Orthorhombic HfTiNi4Si4 from first principles

HfTiNi4Si4 was derived from HfNi2Si2 (I4/mmm) by making a 1 + 1 superlattice of Hf and Zr (110) planes, then replacing Zr by Ti.

Structure relaxed by r2SCAN in the program VASP. Relaxed separately: the machine-learned potential MACE-MPA-0.

Computing times, on virtual CPUs of a shared Intel Xeon server
Method | k-points | One run
r2SCAN (VASP) | 6×6×6 | not given
r2SCAN (GPAW) | 6×6×6 | 5.2 min on 8 CPUs
MACE-MPA-0 | n/a | under 1 s on 1 CPU
One run is the wall time to compute the 10-atom cell from scratch, at fixed geometry with those k-points, plus any analysis of its bands, orbitals and charges, which differs between methods.

The properties listed below are for a state with no moment on Ni. The density of states is a broadened average over interpolated bands, and can be 20% or more from the value at the Fermi level itself.

The crystal is orthorhombic (Cmmm). Its primitive cell in extended XYZ format, in Å:
10
Lattice="-5.1795 0 0 0 0 -5.1792 2.5897 -4.8687 0" pbc="T T T"
Si -2.59 -1.14 0
Si 0 -1.141 -2.59
Si 0 -3.729 0
Si -2.59 -3.727 -2.59
Ni -1.295 -2.434 -3.886
Ni 1.295 -2.434 -1.294
Ni 1.295 -2.434 -3.886
Ni -1.295 -2.434 -1.294
Ti 0 0 0
Hf -2.59 0 -2.59

At 0 K, MACE-MPA-0 finds no imaginary vibration in a supercell of 80 atoms.

Method | Formation energy (eV/atom) | Volume per atom (Å³) | Bulk modulus (GPa) | Density of states at E_F (states/eV per atom)
r2SCAN | −0.710 | 13.06 | n/a | 0.66
MACE-MPA-0 | −0.727 | 13.38 | 165 | n/a

It has no band gap in r2SCAN. The hybrid HSE06 in the program VASP has no result, as it failed a test of convergence.